Cubic MgHg3Se4 from first principles

This crystal was built from MgHg3S4 (P-43m) by replacing S by Se.

Method
The geometry is from r2SCAN (VASP, 450 eV cutoff) under symmetry constraints. Single-point runs followed with G0W0@r2SCAN (VASP). Values from PBEsol (VASP) follow a separate relaxation.

Computing times, on virtual CPUs of a shared Intel Xeon server
Method | k-points | One run
r2SCAN (VASP) | 5×5×5 | 2.2 min on 1 CPU
PBEsol (VASP) | 5×5×5 | 42 s on 1 CPU
MGGAC (VASP) | 5×5×5 | 2.1 min on 1 CPU
r2SCAN+rVV10 (VASP) | 5×5×5 | 4.3 min on 1 CPU
HSE06 (VASP) | 3×3×3 | 3.1 min on 2 CPUs
Hartree-Fock (VASP) | 3×3×3 | 4.6 min on 2 CPUs
G0W0@r2SCAN (VASP) | 3×3×3 | 18 min on 16 CPUs
evGW0@r2SCAN (VASP) | 2×2×2 | 7.1 min on 16 CPUs
One run is the wall time to compute the 8-atom cell from scratch, at fixed geometry with those k-points, plus any analysis of its bands, orbitals and charges, which differs between methods.

The G0W0@r2SCAN gap is rough, as its basis and k-mesh aren't fully converged. Spin-orbit coupling is left out of the properties listed below, though the crystal holds Hg.

Properties
Property | Method and value
Band gap (eV) | r2SCAN gives 0.28, G0W0@r2SCAN gives 0.63, PBEsol gives 0.00
Formation energy (eV/atom) | r2SCAN gives −0.535, PBEsol gives −0.441
Volume per atom (Å³) | r2SCAN gives 28.76, PBEsol gives 28.29
Bulk modulus (GPa) | PBEsol gives 50
Shear modulus (GPa) | PBEsol gives 14
Debye temperature from elasticity (K) | PBEsol gives 157

The r2SCAN gap is so narrow that the bands may be crossed or inverted. The self-consistent evGW0@r2SCAN in the program VASP gives a band gap of 0.54 eV. Hartree-Fock typically makes a semiconductor's gap 5.9 eV too wide. Hartree-Fock in the program VASP disagrees on the band gap, giving 6.52 eV. MGGAC in the program VASP disagrees on the band gap, giving 1.05 eV.

Stability
At 0 K, PBEsol finds no imaginary vibration at the zone centre.

Structure
The crystal is cubic (P-43m). Its primitive cell in POSCAR format:
MgHg3Se4
1.0
6.1276 0 0
0 6.1276 0
0 0 6.1276
Mg Se Hg
1 4 3
Direct
0 0 0
0.2431 0.2431 0.2431
0.2431 0.7569 0.7569
0.7569 0.7569 0.2431
0.7569 0.2431 0.7569
0 0.5 0.5
0.5 0 0.5
0.5 0.5 0